Relaxed structures: ZrGeO4

The amount of Mn in ZrGeO4 was varied, by putting it in place of one Ge atom in cells of 48 and 24 atoms. In each cell the atoms and the lattice relaxed.

Mn substituting for Ge in ZrGeO4 (I41/a), 12.5% Mn, spin-polarized, relaxed in HSE06:
48
Lattice="4.9506 -4.8909 0 4.8385 4.7789 0 -4.8946 0.056 10.5342" pbc="T T T"
Ge 2.472 -2.443 0.011
Ge 2.429 2.384 0.011
O 3.75 -3.31 0.852
O 6.101 -1.641 0.852
O 1.268 -1.489 0.913
O 3.632 1.43 0.913
O 6.04 0.802 1.747
O 3.699 3.918 1.747
O 3.91 -0.921 1.79
O 0.99 0.861 1.79
Mn 2.45 -0.03 2.351
Ge 7.345 -0.086 2.568
Zr 4.925 -2.475 2.663
Zr 4.869 2.36 2.658
O 1.673 -1.253 3.425
O 3.227 1.193 3.425
O 3.313 -3.598 3.494
O 6.538 -1.352 3.494
O 4.099 -1.365 4.442
O 5.698 1.248 4.393
O 0.802 1.305 4.442
O 4.041 3.471 4.393
Zr 2.496 -2.434 5.237
Zr 2.404 2.374 5.237
Ge 4.902 -0.054 5.29
Ge -0.002 -0.006 5.29
O 1.314 -0.863 6.116
O 3.586 0.803 6.116
O -1.313 0.85 6.127
O 1.263 3.981 6.127
O 1.343 -3.279 7.026
O -1.281 -1.559 7.026
O 3.609 -1.619 7.043
O 1.291 1.559 7.043
Ge 0.031 -2.419 7.842
Zr -2.444 0.026 7.901
Zr 2.45 -0.03 7.891
Ge -0.025 2.416 7.869
O 0.855 -1.144 8.751
O -0.85 1.142 8.773
O 4.045 1.084 8.751
O 0.8 3.689 8.773
O 3.315 -1.176 9.667
O -1.589 -1.108 9.667
O 1.585 1.116 9.667
O -3.3 1.16 9.667
Zr 0.037 -4.795 10.524
Zr 0.025 -0.044 10.524

Mn substituting for Ge in ZrGeO4 (I41/a), 12.5% Mn, spin-polarized, relaxed in PBEsol:
48
Lattice="4.971 -4.9025 0 4.8362 4.7676 0 -4.9036 0.0674 10.5087" pbc="T T T"
Ge 2.481 -2.451 0.02
Ge 2.428 2.38 0.02
O 3.765 -3.332 0.868
O 6.116 -1.642 0.868
O 1.282 -1.472 0.929
O 3.627 1.401 0.929
O 6.044 0.803 1.727
O 3.702 3.893 1.727
O 3.918 -0.936 1.776
O 0.991 0.864 1.776
Mn 2.455 -0.036 2.331
Ge 7.358 -0.103 2.545
Zr 4.94 -2.487 2.658
Zr 4.873 2.348 2.659
O 1.677 -1.256 3.425
O 3.232 1.185 3.425
O 3.333 -3.608 3.496
O 6.548 -1.366 3.496
O 4.106 -1.377 4.419
O 5.711 1.233 4.371
O 0.804 1.306 4.419
O 4.035 3.463 4.371
Zr 2.503 -2.438 5.216
Zr 2.407 2.367 5.216
Ge 4.913 -0.068 5.29
Ge -0.004 -0.003 5.29
O 1.318 -0.882 6.113
O 3.591 0.811 6.113
O -1.319 0.873 6.128
O 1.258 3.958 6.128
O 1.354 -3.3 6.994
O 3.617 -1.611 7.013
O -1.281 -1.539 6.994
O 1.293 1.54 7.013
Ge 0.037 -2.419 7.809
Ge -0.031 2.416 7.836
Zr -2.449 0.032 7.887
Zr 2.455 -0.036 7.877
O 0.866 -1.147 8.742
O 4.044 1.076 8.742
O -0.861 1.146 8.768
O 0.799 3.685 8.768
O 3.33 -1.18 9.632
O -1.584 -1.105 9.631
O 1.58 1.108 9.632
O -3.314 1.169 9.631
Zr 0.052 -4.796 10.495
Zr 0.021 -0.043 10.495

Mn substituting for Ge in ZrGeO4 (I41/a), 12.5% Mn, spin-polarized, relaxed in r2SCAN:
48
Lattice="4.9638 -4.9022 0 4.8503 4.7888 0 -4.907 0.0567 10.5714" pbc="T T T"
Ge 2.478 -2.448 0.01
Ge 2.434 2.387 0.01
O 3.759 -3.316 0.853
O 6.118 -1.647 0.853
O 1.276 -1.49 0.918
O 3.636 1.43 0.918
O 3.923 -0.923 1.795
O 6.056 0.802 1.754
O 0.99 0.862 1.795
O 3.707 3.927 1.754
Mn 2.456 -0.03 2.355
Ge 7.363 -0.087 2.577
Zr 4.938 -2.481 2.673
Zr 4.882 2.364 2.671
O 1.677 -1.258 3.44
O 3.236 1.197 3.44
O 3.322 -3.609 3.506
O 6.555 -1.354 3.506
O 5.712 1.246 4.41
O 4.051 3.482 4.41
O 4.109 -1.366 4.457
O 0.804 1.305 4.457
Zr 2.501 -2.439 5.254
Ge 4.914 -0.056 5.309
Ge -0.001 -0.005 5.309
Zr 2.412 2.379 5.254
O 1.316 -0.865 6.136
O 3.597 0.805 6.136
O -1.315 0.853 6.148
O 1.264 3.988 6.148
O 1.346 -3.287 7.053
O -1.283 -1.563 7.053
O 3.62 -1.622 7.069
O 1.293 1.562 7.069
Ge 0.031 -2.425 7.869
Zr -2.451 0.026 7.929
Zr 2.456 -0.03 7.919
Ge -0.025 2.421 7.896
O 0.857 -1.148 8.78
O -0.852 1.147 8.804
O 4.055 1.088 8.78
O 0.801 3.694 8.804
O 3.323 -1.181 9.702
O -1.593 -1.111 9.701
O 1.59 1.121 9.702
O -3.309 1.164 9.701
Zr 0.036 -4.806 10.56
Zr 0.026 -0.044 10.56

Mn substituting for Ge in ZrGeO4 (I41/a), 12.5% Mn, spin-polarized, relaxed in r2SCAN+rVV10:
48
Lattice="4.9592 -4.8948 0 4.8407 4.7764 0 -4.9 0.0592 10.5327" pbc="T T T"
Ge 2.477 -2.445 0.012
Ge 2.429 2.382 0.012
O 3.754 -3.312 0.856
O 6.111 -1.645 0.856
O 1.28 -1.483 0.92
O 3.626 1.42 0.92
O 6.048 0.801 1.742
O 3.699 3.913 1.742
O 3.919 -0.922 1.786
O 0.987 0.859 1.786
Mn 2.453 -0.031 2.341
Ge 7.353 -0.091 2.563
Zr 4.932 -2.479 2.664
Zr 4.873 2.357 2.661
O 1.676 -1.255 3.433
O 3.23 1.192 3.433
O 3.319 -3.605 3.497
O 6.546 -1.352 3.497
O 4.104 -1.365 4.436
O 5.703 1.24 4.39
O 0.801 1.302 4.436
O 4.043 3.474 4.39
Zr 2.497 -2.435 5.233
Zr 2.408 2.372 5.233
Ge 4.908 -0.059 5.292
Ge -0.002 -0.004 5.292
O 1.312 -0.865 6.118
O 3.593 0.802 6.118
O -1.313 0.855 6.13
O 1.259 3.977 6.13
O 1.345 -3.282 7.022
O -1.28 -1.557 7.022
O 3.616 -1.62 7.039
O 1.29 1.557 7.039
Ge 0.033 -2.42 7.837
Zr -2.447 0.028 7.9
Zr 2.453 -0.031 7.891
Ge -0.027 2.416 7.863
O 0.856 -1.148 8.753
O -0.851 1.147 8.778
O 4.049 1.085 8.753
O 0.797 3.685 8.778
O 3.318 -1.181 9.662
O -1.59 -1.109 9.661
O 1.588 1.118 9.662
O -3.304 1.164 9.661
Zr 0.039 -4.796 10.52
Zr 0.026 -0.043 10.52

Mn substituting for Ge in ZrGeO4 (I41/a), 25% Mn, spin-polarized, relaxed in HSE06:
24
Lattice="-2.4052 -2.3429 -5.2496 -2.4052 -2.3429 5.2496 -5.0481 4.9228 0" pbc="T T T"
Ge -4.943 0.127 -5.174
O -3.653 -0.767 -4.363
O -6.151 1.119 -4.305
Zr -2.479 0.064 -2.574
Zr -7.408 0.183 -2.554
O -5.77 1.328 -1.793
O -4.092 -1.039 -1.736
O -1.618 -1.065 -0.803
O -6.558 -0.933 -0.84
O -3.34 1.194 -0.803
O -8.258 1.299 -0.84
Zr -0.045 0.033 -0.005
Zr -4.913 0.096 -0.005
Ge -2.42 -2.341 0.076
O -3.71 -1.447 0.886
O -6.261 1.59 0.945
O -1.153 -0.853 1.773
O -5.935 -0.735 1.804
O -3.805 0.981 1.773
O -8.881 1.101 1.804
Mn -7.408 0.183 2.33
Ge -2.479 0.064 2.538
O -3.272 -1.175 3.513
O -6.642 1.381 3.457

Mn substituting for Ge in ZrGeO4 (I41/a), 25% Mn, spin-polarized, relaxed in PBEsol:
24
Lattice="-2.4 -2.328 -5.2292 -2.4 -2.328 5.2292 -5.0844 4.9402 0" pbc="T T T"
Ge -4.955 0.143 -5.127
O -3.66 -0.777 -4.322
O -6.165 1.171 -4.271
Zr -2.485 0.076 -2.558
Zr -7.428 0.218 -2.534
O -5.789 1.354 -1.771
O -4.097 -1.022 -1.719
O -1.616 -1.055 -0.817
O -6.57 -0.908 -0.849
O -3.355 1.207 -0.817
O -8.285 1.344 -0.849
Zr -4.937 0.124 -0.02
Ge -2.416 -2.319 0.102
O -3.711 -1.398 0.907
O -6.291 1.593 0.959
O -1.145 -0.871 1.746
O -3.826 1.023 1.746
O -5.957 -0.719 1.784
O -8.899 1.155 1.784
Mn -7.428 0.218 2.306
Ge -2.485 0.076 2.492
O -3.274 -1.154 3.51
O -6.666 1.411 3.458
Zr -2.434 -2.299 5.209

Mn substituting for Ge in ZrGeO4 (I41/a), 25% Mn, spin-polarized, relaxed in r2SCAN:
24
Lattice="-2.4121 -2.3483 -5.2666 -2.4121 -2.3483 5.2666 -5.0622 4.9339 0" pbc="T T T"
Ge -4.958 0.127 -5.19
O -3.664 -0.768 -4.379
O -6.166 1.121 -4.318
Zr -2.486 0.064 -2.583
Zr -7.429 0.183 -2.56
O -5.787 1.33 -1.793
O -4.104 -1.043 -1.743
O -1.622 -1.071 -0.808
O -6.577 -0.939 -0.843
O -3.35 1.2 -0.808
O -8.282 1.305 -0.843
Zr -0.044 0.032 -0.008
Zr -4.927 0.097 -0.008
Ge -2.426 -2.346 0.076
O -3.72 -1.452 0.888
O -6.28 1.593 0.949
O -1.157 -0.854 1.779
O -5.951 -0.736 1.81
O -3.815 0.982 1.779
O -8.907 1.102 1.81
Mn -7.429 0.183 2.339
Ge -2.486 0.064 2.545
O -3.28 -1.177 3.523
O -6.66 1.385 3.474

Mn substituting for Ge in ZrGeO4 (I41/a), 25% Mn, spin-polarized, relaxed in r2SCAN+rVV10:
24
Lattice="-2.4068 -2.34 -5.2464 -2.4068 -2.34 5.2464 -5.0617 4.9274 0" pbc="T T T"
Ge -4.951 0.13 -5.166
O -3.661 -0.768 -4.356
O -6.155 1.13 -4.296
Zr -2.483 0.067 -2.571
Zr -7.421 0.191 -2.549
O -5.78 1.334 -1.779
O -4.099 -1.039 -1.733
O -1.621 -1.068 -0.811
O -6.569 -0.932 -0.844
O -3.346 1.202 -0.811
O -8.273 1.313 -0.844
Zr -0.042 0.03 -0.012
Zr -4.925 0.104 -0.012
Ge -2.422 -2.336 0.081
O -3.712 -1.439 0.891
O -6.28 1.591 0.95
O -1.155 -0.856 1.767
O -5.944 -0.729 1.8
O -3.812 0.99 1.767
O -8.898 1.11 1.8
Mn -7.421 0.191 2.324
Ge -2.483 0.067 2.526
O -3.274 -1.167 3.514
O -6.655 1.387 3.467
